Crystal record: Co2PtNi2Al3 (Pmm2)

The starting structure is that of NiAl (Pm-3m), with 1/4 of the Al replaced by Pt and 1/2 of the Ni replaced by Co in one ordered arrangement.

How was it computed?
We optimised the atoms and lattice with plane-wave PBEsol in VASP, keeping the symmetry. For comparison we relaxed it with the machine-learned potential MACE-MPA-0.

Computing times, on virtual CPUs of a shared Intel Xeon server
Method | k-points | One run
PBEsol (VASP) | 13×9×5 | not given
MS-PBEl (VASP) | 13×9×5 | not given
r2SCAN (GPAW) | 13×9×5 | 4 min on 8 CPUs
MACE-MPA-0 | n/a | under 1 s on 1 CPU
One run is the wall time to compute the 8-atom cell from scratch, at fixed geometry with those k-points, plus any analysis of its bands, orbitals and charges, which differs between methods.

A machine-learned potential finds that this structure, once disturbed, distorts and gains at least 21 meV per atom. The properties listed below are for a state with no moment on Co or Ni. The density of states is a broadened average over interpolated bands, and can be 20% or more from the value at the Fermi level itself.

Where are the atoms?
The crystal is orthorhombic, Pmm2 (No. 25), with a = 2.835 Å, b = 4.054 Å, c = 8.234 Å. Its sites are Al 1c (1/2, 0, 0.239), 1d (1/2, 1/2, 0.513), 1d (1/2, 1/2, 0.012); Co 1a (0, 0, 0.000), 1b (0, 1/2, 0.256); Ni 1a (0, 0, 0.471), 1b (0, 1/2, 0.776); Pt 1c (1/2, 0, 0.734).

What does the calculation predict?
Property | Method and value
Formation energy (eV/atom) | PBEsol gives −0.508, MACE-MPA-0 gives −0.495
Volume per atom (Å³) | PBEsol gives 11.83, MACE-MPA-0 gives 12.26
Density of states at E_F (states/eV per atom) | PBEsol gives 0.60

It has no band gap in PBEsol, and the states at the Fermi level are mainly Co d and Ni d. The force field EAM has no result, as it relaxes the crystal to another structure.

What is known of its stability?
At 0 K, MACE-MPA-0 finds it unstable, with imaginary vibration at the zone centre (down to 35i cm⁻¹).